Relaxed structures: SiC

Biaxial strain was applied to SiC in the (0001) plane. Positive strain is tensile. The atoms and the rest of the lattice relaxed, so that the only stress is the imposed one.

SiC (P-6m2), +1.2% biaxial strain in the (0001) plane, relaxed in rev-vdW-DF2 (VASP):
{"group": "P-6m2", "cell": {"a": 3.134, "c": 6.626}, "sites": [["C", "1b", 0, 0, 0.5], ["C", "1c", "1/3", "2/3", 0], ["Si", "1a", 0, 0, 0], ["Si", "1f", "2/3", "1/3", 0.5]]}

SiC (P-6m2), +1.2% biaxial strain in the (0001) plane, relaxed in r2SCAN+rVV10 (VASP):
{"group": "P-6m2", "cell": {"a": 3.116, "c": 6.815}, "sites": [["C", "1b", 0, 0, 0.5], ["C", "1c", "1/3", "2/3", 0], ["Si", "1a", 0, 0, 0], ["Si", "1f", "2/3", "1/3", 0.5]]}

SiC (P-6m2), +1.2% biaxial strain in the (0001) plane, relaxed in LDA (SIESTA):
{"group": "P-6m2", "cell": {"a": 3.127, "c": 6.419}, "sites": [["C", "1b", 0, 0, 0.5], ["C", "1c", "1/3", "2/3", 0], ["Si", "1a", 0, 0, 0], ["Si", "1f", "2/3", "1/3", 0.5]]}

SiC (P-6m2), +2.4% biaxial strain in the (0001) plane, relaxed in rev-vdW-DF2 (VASP):
{"group": "P-6m2", "cell": {"a": 3.172, "c": 6.605}, "sites": [["C", "1b", 0, 0, 0.5], ["C", "1c", "1/3", "2/3", 0], ["Si", "1a", 0, 0, 0], ["Si", "1f", "2/3", "1/3", 0.5]]}

SiC (P-6m2), +2.4% biaxial strain in the (0001) plane, relaxed in r2SCAN+rVV10 (VASP):
{"group": "P-6m2", "cell": {"a": 3.153, "c": 6.799}, "sites": [["C", "1b", 0, 0, 0.5], ["C", "1c", "1/3", "2/3", 0], ["Si", "1a", 0, 0, 0], ["Si", "1f", "2/3", "1/3", 0.5]]}

SiC (P-6m2), +2.4% biaxial strain in the (0001) plane, relaxed in LDA (SIESTA):
{"group": "P-6m2", "cell": {"a": 3.164, "c": 6.386}, "sites": [["C", "1b", 0, 0, 0.5], ["C", "1c", "1/3", "2/3", 0], ["Si", "1a", 0, 0, 0], ["Si", "1f", "2/3", "1/3", 0.5]]}

SiC (P-6m2), +3.6% biaxial strain in the (0001) plane, relaxed in rev-vdW-DF2 (VASP):
{"group": "P-6m2", "cell": {"a": 3.209, "c": 6.58}, "sites": [["C", "1b", 0, 0, 0.5], ["C", "1c", "1/3", "2/3", 0], ["Si", "1a", 0, 0, 0], ["Si", "1f", "2/3", "1/3", 0.5]]}

SiC (P-6m2), +3.6% biaxial strain in the (0001) plane, relaxed in LDA (GPAW):
{"group": "P-6m2", "cell": {"a": 3.187, "c": 6.277}, "sites": [["C", "1b", 0, 0, 0.5], ["C", "1c", "1/3", "2/3", 0], ["Si", "1a", 0, 0, 0], ["Si", "1f", "2/3", "1/3", 0.5]]}

SiC (P-6m2), +3.6% biaxial strain in the (0001) plane, relaxed in r2SCAN+rVV10 (VASP):
{"group": "P-6m2", "cell": {"a": 3.19, "c": 6.78}, "sites": [["C", "1b", 0, 0, 0.5], ["C", "1c", "1/3", "2/3", 0], ["Si", "1a", 0, 0, 0], ["Si", "1f", "2/3", "1/3", 0.5]]}

SiC (P-6m2), +3.6% biaxial strain in the (0001) plane, other dimensions held, relaxed in rev-vdW-DF2 (VASP):
{"group": "P-6m2", "cell": {"a": 3.209, "c": 6.644}, "sites": [["C", "1b", 0, 0, 0.5], ["C", "1c", "1/3", "2/3", 0], ["Si", "1a", 0, 0, 0], ["Si", "1f", "2/3", "1/3", 0.5]]}

SiC (P-6m2), +3.6% biaxial strain in the (0001) plane, other dimensions held, relaxed in r2SCAN+rVV10 (VASP):
{"group": "P-6m2", "cell": {"a": 3.19, "c": 6.827}, "sites": [["C", "1b", 0, 0, 0.5], ["C", "1c", "1/3", "2/3", 0], ["Si", "1a", 0, 0, 0], ["Si", "1f", "2/3", "1/3", 0.5]]}

SiC (P-6m2), +3.6% biaxial strain in the (0001) plane, other dimensions held, relaxed in LDA (SIESTA):
{"group": "P-6m2", "cell": {"a": 3.201, "c": 6.449}, "sites": [["C", "1b", 0, 0, 0.5], ["C", "1c", "1/3", "2/3", 0], ["Si", "1a", 0, 0, 0], ["Si", "1f", "2/3", "1/3", 0.5]]}
